Relaxed structures: BaS

In BaS, every S atom was replaced by Se or Te. Each began in the structure of BaS, and the atoms and the lattice relaxed within its symmetry.

BaSe (Fm-3m), held on the lattice of BaS, relaxed in r2SCAN (VASP):
{"group": "Fm-3m", "cell": {"a": 6.422}, "sites": [["Ba", "4a", 0, 0, 0], ["Se", "4b", 0, 0, 0.5]]}
